Relaxed structures: In2GaP3

Shear strain was applied to In2GaP3 between [1-100] and [11-20]. The strain is the decrease of the right angle between them, in hundredths of a radian. Indices refer to the conventional cell of the ordered crystal (P3m1). On the cubic axes of the simpler crystal in which Ga and In aren't told apart, [11-20] is of the type <110> and [1-100] is of the type <211>. Only the atoms relaxed in the strained cells.

In2GaP3 (P3m1), +1.2% shear strain between [1-100] and [11-20], relaxed in PBEsol (VASP):
6
Lattice="3.5214 2.0471 0 -3.4971 2.005 0 0 0 9.9536" pbc="T T T"
Ga 0 0 0.004
P 0 0.003 2.355
In 1.182 2.025 3.262
P 1.182 2.038 5.792
In -1.158 2.014 6.707
P -1.158 2.024 9.253

In2GaP3 (P3m1), +2.4% shear strain between [1-100] and [11-20], relaxed in PBEsol (VASP):
6
Lattice="3.5335 2.0682 0 -3.4849 1.9839 0 0 0 9.9536" pbc="T T T"
Ga 0 0.001 0.004
P 0 0.005 2.355
In 1.195 2.024 3.262
P 1.194 2.051 5.792
In -1.146 2.001 6.707
P -1.146 2.022 9.253

In2GaP3 (P3m1), +3.6% shear strain between [1-100] and [11-20], relaxed in PBEsol (VASP):
6
Lattice="3.5457 2.0892 0 -3.4728 1.9629 0 0 0 9.9536" pbc="T T T"
Ga 0.001 0.002 0.005
P 0 0.007 2.355
In 1.207 2.022 3.262
P 1.205 2.063 5.792
In -1.134 1.989 6.707
P -1.134 2.021 9.252
